Relaxed structures: Ni2Zn3Ge

In Ni2Zn3Ge, one Ni atom in 8 was replaced by Mn, Fe or Pt. All runs used one cell of 24 atoms, in which the atoms and the lattice relaxed.

Ni2Zn3Ge (Fd-3m), relaxed in r2SCAN:
{"group": "Fd-3m", "origin": 2, "cell": {"a": 10.756}, "sites": [["Ge", "16c", 0, 0, 0], ["Ni", "32e", 0.0365, 0.0365, 0.2135], ["Zn", "48f", 0.059, 0.375, 0.875]]}

Ni2Zn3Ge (Fd-3m), relaxed in PBEsol:
{"group": "Fd-3m", "origin": 2, "cell": {"a": 10.722}, "sites": [["Ge", "16c", 0, 0, 0], ["Ni", "32e", 0.0364, 0.0364, 0.2136], ["Zn", "48f", 0.0587, 0.375, 0.875]]}

Ni2Zn3Ge (Fd-3m), relaxed in HSE06:
{"group": "Fd-3m", "origin": 2, "cell": {"a": 10.814}, "sites": [["Ge", "16c", 0, 0, 0], ["Ni", "32e", 0.0367, 0.0367, 0.2133], ["Zn", "48f", 0.0602, 0.375, 0.875]]}

Mn substituting for Ni in Ni2Zn3Ge (Fd-3m), 1 in 8, spin-polarized, relaxed in r2SCAN:
{"group": "R3m", "cell": {"a": 7.643, "c": 18.781}, "sites": [["Ge", "3a", 0, 0, 0.3741], ["Ge", "9b", 0.1711, 0.3422, 0.2101], ["Mn", "3a", 0, 0, 0.1644], ["Ni", "3a", 0, 0, 0.5914], ["Ni", "9b", 0.0976, 0.5488, 0.1366], ["Ni", "9b", 0.2155, 0.431, 0.9455], ["Zn", "9b", 0.0854, 0.5427, 0.7268], ["Zn", "9b", 0.0903, 0.5452, 0.4773], ["Zn", "9b", 0.2094, 0.4187, 0.3555], ["Zn", "9b", 0.2115, 0.423, 0.6049]]}

Mn substituting for Ni in Ni2Zn3Ge (Fd-3m), 1 in 8, spin-polarized, relaxed in PBEsol:
{"group": "R3m", "cell": {"a": 7.596, "c": 18.674}, "sites": [["Ge", "3a", 0, 0, 0.3752], ["Ge", "9b", 0.1676, 0.3352, 0.2084], ["Mn", "3a", 0, 0, 0.1652], ["Ni", "3a", 0, 0, 0.589], ["Ni", "9b", 0.0972, 0.5486, 0.1369], ["Ni", "9b", 0.2155, 0.431, 0.947], ["Zn", "9b", 0.0887, 0.5444, 0.4773], ["Zn", "9b", 0.0905, 0.5452, 0.7274], ["Zn", "9b", 0.2103, 0.4205, 0.3551], ["Zn", "9b", 0.2115, 0.4229, 0.6047]]}

Mn substituting for Ni in Ni2Zn3Ge (Fd-3m), 1 in 8, spin-polarized, relaxed in HSE06:
{"group": "R3m", "cell": {"a": 7.715, "c": 18.899}, "sites": [["Ge", "3a", 0, 0, 0.3729], ["Ge", "9b", 0.1744, 0.3487, 0.2113], ["Mn", "3a", 0, 0, 0.1649], ["Ni", "3a", 0, 0, 0.5927], ["Ni", "9b", 0.0989, 0.5494, 0.1364], ["Ni", "9b", 0.2159, 0.4319, 0.9437], ["Zn", "9b", 0.0787, 0.5394, 0.7266], ["Zn", "9b", 0.0905, 0.5452, 0.4779], ["Zn", "9b", 0.2084, 0.4168, 0.3557], ["Zn", "9b", 0.2109, 0.4218, 0.605]]}

Fe substituting for Ni in Ni2Zn3Ge (Fd-3m), 1 in 8, spin-polarized, relaxed in r2SCAN:
{"group": "R3m", "cell": {"a": 7.622, "c": 18.691}, "sites": [["Fe", "3a", 0, 0, 0.165], ["Ge", "3a", 0, 0, 0.3749], ["Ge", "9b", 0.1677, 0.3353, 0.2085], ["Ni", "3a", 0, 0, 0.5888], ["Ni", "9b", 0.0969, 0.5485, 0.1369], ["Ni", "9b", 0.2152, 0.4305, 0.9467], ["Zn", "9b", 0.0873, 0.5437, 0.4776], ["Zn", "9b", 0.0888, 0.5444, 0.7276], ["Zn", "9b", 0.2101, 0.4202, 0.355], ["Zn", "9b", 0.2109, 0.4218, 0.6048]]}

Fe substituting for Ni in Ni2Zn3Ge (Fd-3m), 1 in 8, spin-polarized, relaxed in PBEsol:
{"group": "R3m", "cell": {"a": 7.584, "c": 18.604}, "sites": [["Fe", "3a", 0, 0, 0.1644], ["Ge", "3a", 0, 0, 0.3757], ["Ge", "9b", 0.002, 0.501, 0.8745], ["Ni", "3a", 0, 0, 0.5878], ["Ni", "9b", 0.0966, 0.5483, 0.1373], ["Ni", "9b", 0.2154, 0.4307, 0.9474], ["Zn", "9b", 0.088, 0.544, 0.4775], ["Zn", "9b", 0.0917, 0.5459, 0.7277], ["Zn", "9b", 0.2106, 0.4211, 0.355], ["Zn", "9b", 0.211, 0.4219, 0.6047]]}

Fe substituting for Ni in Ni2Zn3Ge (Fd-3m), 1 in 8, spin-polarized, relaxed in HSE06:
{"group": "R3m", "cell": {"a": 7.671, "c": 18.881}, "sites": [["Fe", "3a", 0, 0, 0.1646], ["Ge", "3a", 0, 0, 0.3737], ["Ge", "9b", 0.1701, 0.3401, 0.2098], ["Ni", "3a", 0, 0, 0.5896], ["Ni", "9b", 0.0984, 0.5492, 0.1364], ["Ni", "9b", 0.2154, 0.4309, 0.9457], ["Zn", "9b", 0.083, 0.5415, 0.7273], ["Zn", "9b", 0.0864, 0.5432, 0.4782], ["Zn", "9b", 0.2097, 0.4194, 0.3549], ["Zn", "9b", 0.2102, 0.4204, 0.605]]}

Pt substituting for Ni in Ni2Zn3Ge (Fd-3m), 1 in 8, relaxed in r2SCAN:
{"group": "R3m", "cell": {"a": 7.666, "c": 18.826}, "sites": [["Ge", "3a", 0, 0, 0.375], ["Ge", "9b", 0.1711, 0.3422, 0.2113], ["Ni", "3a", 0, 0, 0.5913], ["Ni", "9b", 0.0977, 0.5489, 0.1375], ["Ni", "9b", 0.2154, 0.4309, 0.9457], ["Pt", "3a", 0, 0, 0.1554], ["Zn", "9b", 0.0735, 0.5367, 0.725], ["Zn", "9b", 0.0932, 0.5466, 0.4784], ["Zn", "9b", 0.2107, 0.4214, 0.3564], ["Zn", "9b", 0.2116, 0.4231, 0.6052]]}

Pt substituting for Ni in Ni2Zn3Ge (Fd-3m), 1 in 8, relaxed in PBEsol:
{"group": "R3m", "cell": {"a": 7.64, "c": 18.77}, "sites": [["Ge", "3a", 0, 0, 0.375], ["Ge", "9b", 0.1713, 0.3425, 0.2113], ["Ni", "3a", 0, 0, 0.5915], ["Ni", "9b", 0.0977, 0.5488, 0.1374], ["Ni", "9b", 0.2154, 0.4308, 0.9456], ["Pt", "3a", 0, 0, 0.1559], ["Zn", "9b", 0.0749, 0.5375, 0.7248], ["Zn", "9b", 0.093, 0.5465, 0.4782], ["Zn", "9b", 0.211, 0.4219, 0.3566], ["Zn", "9b", 0.2118, 0.4236, 0.6053]]}

Pt substituting for Ni in Ni2Zn3Ge (Fd-3m), 1 in 8, relaxed in HSE06:
{"group": "R3m", "cell": {"a": 7.709, "c": 18.909}, "sites": [["Ge", "3a", 0, 0, 0.3753], ["Ge", "9b", 0.1711, 0.3422, 0.2111], ["Ni", "3a", 0, 0, 0.5906], ["Ni", "9b", 0.0983, 0.5492, 0.1376], ["Ni", "9b", 0.2157, 0.4314, 0.9459], ["Pt", "3a", 0, 0, 0.157], ["Zn", "9b", 0.0747, 0.5374, 0.7256], ["Zn", "9b", 0.0905, 0.5453, 0.4784], ["Zn", "9b", 0.2098, 0.4196, 0.3558], ["Zn", "9b", 0.2107, 0.4214, 0.6046]]}
